Relaxed structures: Cs2ScInF6

In Cs2ScInF6, a fraction x of the Cs atoms was replaced by Rb. Every composition used one cell of 10 atoms with 2 of these sites, and the atoms and the lattice relaxed.

Rb2ScInF6 (Fm-3m), unstable to distortion according to a learned potential, relaxed in PBE (GPAW):
{"group": "Fm-3m", "cell": {"a": 9.312}, "sites": [["F", "24e", 0, 0, 0.2183], ["In", "4b", 0, 0, 0.5], ["Rb", "8c", 0.25, 0.25, 0.25], ["Sc", "4a", 0, 0, 0]]}
